Relaxed structures: Mg2SnGeO6

In Mg2SnGeO6, one Mg atom in 8 (site 1 of 2) was replaced by Ga or In. All runs used one cell of 40 atoms, in which the atoms and the lattice relaxed.

Ga substituting for Mg (site 1 of 2) in Mg2SnGeO6 (R3), 1 in 8, relaxed in PBEsol (VASP):
{"group": "R3", "cell": {"a": 10.283, "c": 13.772}, "sites": [["Ga", "3a", 0, 0, 0.7029], ["Ge", "3a", 0, 0, 0.9998], ["Ge", "9b", 0.0027, 0.5014, 0.9993], ["Mg", "3a", 0, 0, 0.2076], ["Mg", "9b", 0, 0.5001, 0.2102], ["Mg", "9b", 0.0024, 0.5011, 0.7056], ["O", "9b", 0.0174, 0.1704, 0.9354], ["O", "9b", 0.0176, 0.6705, 0.9345], ["O", "9b", 0.0234, 0.8317, 0.4295], ["O", "9b", 0.0239, 0.3342, 0.4305], ["O", "9b", 0.1471, 0.1427, 0.096], ["O", "9b", 0.1529, 0.4826, 0.9353], ["O", "9b", 0.1596, 0.0141, 0.6037], ["O", "9b", 0.1699, 0.6844, 0.4276], ["Sn", "3a", 0, 0, 0.4901], ["Sn", "9b", 0, 0.4984, 0.4961]]}

In substituting for Mg (site 1 of 2) in Mg2SnGeO6 (R3), 1 in 8, relaxed in PBEsol (VASP):
{"group": "R3", "cell": {"a": 10.374, "c": 13.779}, "sites": [["Ge", "3a", 0, 0, 0.999], ["Ge", "9b", 0.0073, 0.5042, 0.9987], ["In", "3a", 0, 0, 0.7117], ["Mg", "3a", 0, 0, 0.207], ["Mg", "9b", 0.0005, 0.5013, 0.2099], ["Mg", "9b", 0.002, 0.501, 0.7065], ["O", "9b", 0.018, 0.1699, 0.9337], ["O", "9b", 0.0199, 0.6706, 0.9345], ["O", "9b", 0.0228, 0.8356, 0.4288], ["O", "9b", 0.0245, 0.3361, 0.4294], ["O", "9b", 0.1453, 0.1422, 0.0954], ["O", "9b", 0.1548, 0.6859, 0.4305], ["O", "9b", 0.1555, 0.484, 0.9354], ["O", "9b", 0.1669, 0.0181, 0.6009], ["Sn", "3a", 0, 0, 0.4916], ["Sn", "9b", 0.1667, 0.338, 0.8303]]}
